Trigonal LiInAsCl from first principles

This crystal was derived from CuInAsCl (R3m; itself made from CdTe by substitution) by replacing Cu by Li.

How was it computed?
PBEsol: plane-wave DFT (VASP), gave the structure
MACE-MPA-0: machine-learned potential, relaxed for itself

Computing times, on virtual CPUs of a shared server
Method | k-points | One run
PBEsol (VASP) | 8×8×8 | 49 s on 1 CPU
MACE-MPA-0 | n/a | under 1 s on 1 CPU
One run is the wall time to compute the 4-atom cell from scratch, at fixed geometry with those k-points, plus any analysis of its bands, orbitals and charges, which differs between methods.

Where are the atoms?
The crystal is trigonal (R3m). Its primitive cell in extended XYZ format, in Å:
4
Lattice="2.1111 3.6565 0 -2.1111 3.6565 0 0 -2.4377 6.7018" pbc="T T T"
Cl 0 4.875 4.049
Li 0 2.438 3.447
As 0 2.438 0.843
In 0 0 0.037

Li has 1 As at 2.60 and 3 Cl at 2.51 Å; In has 3 As at 2.57 and 1 Cl at 2.69 Å.

What does the calculation predict?
Property | PBEsol | MACE-MPA-0
Band gap (eV) | 0.89 | n/a
Formation energy (eV/atom) | −0.849 | −0.921
Volume per atom (Å³) | 25.87 | 26.72
Bulk modulus (GPa) | n/a | 27
Harmonic-mean electron mass (m_e) | 0.093 | n/a

In PBEsol the gap is direct; the valence edge is mainly As p; the conduction edge is mainly In s and As s.

What is known of its stability?
At 0 K, MACE-MPA-0 finds no imaginary vibration in a supercell of 16 atoms.